Relaxed structures: Sr2CrReO6

In Sr2CrReO6, every Cr atom was replaced by Mn or W. Each began in the structure of Sr2CrReO6, and the atoms and the lattice relaxed within its symmetry.

Sr2CrReO6 (Fm-3m), unstable to distortion according to a learned potential, relaxed in PBEsol (VASP) (doubtful):
{"group": "Fm-3m", "cell": {"a": 7.728}, "sites": [["Cr", "4b", 0, 0, 0.5], ["O", "24e", 0, 0, 0.2531], ["Re", "4a", 0, 0, 0], ["Sr", "8c", 0.25, 0.25, 0.25]]}
